Orthorhombic La2F3I3 from first principles

This crystal was derived from La2Cl3I3 (Amm2; itself made from LaI3 by substitution) by replacing Cl by F.

Method
We optimised the atoms and lattice with plane-wave LDA in our DFT code, keeping the symmetry. We then ran the hybrid PBE0 (our DFT code) on the result. For comparison we relaxed it with the machine-learned potential PET-MAD-S 1.6.

Computing times, on virtual CPUs of a shared Intel Xeon (Granite Rapids) server
Method | k-points | One run
LDA (our DFT code) | 3×6×6 | 92 s on 1 CPU
r2SCAN (VASP) | 3×6×6 | not given
PBE0@PBE (GPAW) | 2×4×4 | not given
PBE0 (our DFT code) | 2×4×4 | 4.6 min on 2 CPUs
PET-MAD-S 1.6 | n/a | under 1 s on 1 CPU
One run is the wall time to compute the 8-atom cell from scratch, at fixed geometry with those k-points, plus any analysis of its bands, orbitals and charges, which differs between methods.

A machine-learned potential finds that this structure, once disturbed, distorts and gains at least 85 meV per atom. Spin-orbit coupling is left out of the properties listed below, though the crystal holds I. The formation energy's elemental references include the I2 molecule.

Structure
The crystal is orthorhombic (Amm2). Its primitive cell in extended XYZ format, in Å:
8
Lattice="-9.7654 0 0 0 1.9424 -5.7876 0 -1.9424 -5.7876" pbc="T T T"
F -1.29 0 -7.796
F -4.883 0 -1.139
F -8.475 0 -7.796
I -3.054 0 -4.052
I 0 0 -10.889
I -6.712 0 -4.052
La 0 0 -2.463
La -4.883 0 -8.114

Properties
Method | Band gap (eV) | Formation energy (eV/atom) | Volume per atom (Å³) | Harmonic-mean electron mass (m_e)
LDA | 1.90 | −2.964 | 27.44 | 1.667
PBE0 | 4.04 | n/a | n/a | n/a
PET-MAD-S 1.6 | n/a | −3.049 | 31.09 | n/a

In LDA the gap is direct; the valence edge is mainly I p; the conduction edge is mainly La f and La d. In VASP, LDA gives a harmonic-mean electron mass of 1.493 m_e. Local-orbital PBE in the program SIESTA has no result, as it relaxes the parent to another structure.

Stability
At 0 K, LDA finds it unstable, with imaginary vibration at the zone centre (down to 52i cm⁻¹).